Relaxed structures: SrSn4Se5

In SrSn4Se5, every Sn atom was replaced by Ge or Pb. Each began in the structure of SrSn4Se5, and the atoms and the lattice relaxed within its symmetry.

SrSn4Se5 (Immm), relaxed in PBEsol:
{"group": "Immm", "cell": {"a": 4.252, "b": 6.005, "c": 21.304}, "sites": [["Se", "2d", 0, 0.5, 0], ["Se", "4j", 0, 0.5, 0.1986], ["Se", "4j", 0, 0.5, 0.3962], ["Sn", "4i", 0, 0, 0.2022], ["Sn", "4i", 0, 0, 0.3993], ["Sr", "2a", 0, 0, 0]]}

SrGe4Se5 (Immm), unstable to distortion according to a learned potential, relaxed in PBEsol:
{"group": "Immm", "cell": {"a": 4.019, "b": 5.723, "c": 20.322}, "sites": [["Ge", "4i", 0, 0, 0.2035], ["Ge", "4i", 0, 0, 0.3966], ["Se", "2d", 0, 0.5, 0], ["Se", "4j", 0, 0.5, 0.1976], ["Se", "4j", 0, 0.5, 0.3886], ["Sr", "2a", 0, 0, 0]]}

SrGe4Se5 (Immm), unstable to distortion according to a learned potential, relaxed in r2SCAN:
{"group": "Immm", "cell": {"a": 4.064, "b": 5.79, "c": 20.586}, "sites": [["Ge", "4i", 0, 0, 0.2022], ["Ge", "4i", 0, 0, 0.3954], ["Se", "2d", 0, 0.5, 0], ["Se", "4j", 0, 0.5, 0.1972], ["Se", "4j", 0, 0.5, 0.3884], ["Sr", "2a", 0, 0, 0]]}

SrPb4Se5 (Immm), held on the lattice of SrSn4Se5, relaxed in HSE06:
{"group": "Immm", "cell": {"a": 4.3, "b": 6.072, "c": 21.545}, "sites": [["Pb", "4i", 0, 0, 0.2007], ["Pb", "4i", 0, 0, 0.3997], ["Se", "2d", 0, 0.5, 0], ["Se", "4j", 0, 0.5, 0.1995], ["Se", "4j", 0, 0.5, 0.3992], ["Sr", "2a", 0, 0, 0]]}

SrPb4Se5 (Immm), held on the lattice of SrSn4Se5, relaxed in PBEsol:
{"group": "Immm", "cell": {"a": 4.252, "b": 6.005, "c": 21.305}, "sites": [["Pb", "4i", 0, 0, 0.2008], ["Pb", "4i", 0, 0, 0.3999], ["Se", "2d", 0, 0.5, 0], ["Se", "4j", 0, 0.5, 0.1994], ["Se", "4j", 0, 0.5, 0.3993], ["Sr", "2a", 0, 0, 0]]}

SrPb4Se5 (Immm), held on the lattice of SrSn4Se5, relaxed in r2SCAN:
{"group": "Immm", "cell": {"a": 4.303, "b": 6.077, "c": 21.55}, "sites": [["Pb", "4i", 0, 0, 0.2006], ["Pb", "4i", 0, 0, 0.3997], ["Se", "2d", 0, 0.5, 0], ["Se", "4j", 0, 0.5, 0.1995], ["Se", "4j", 0, 0.5, 0.3993], ["Sr", "2a", 0, 0, 0]]}
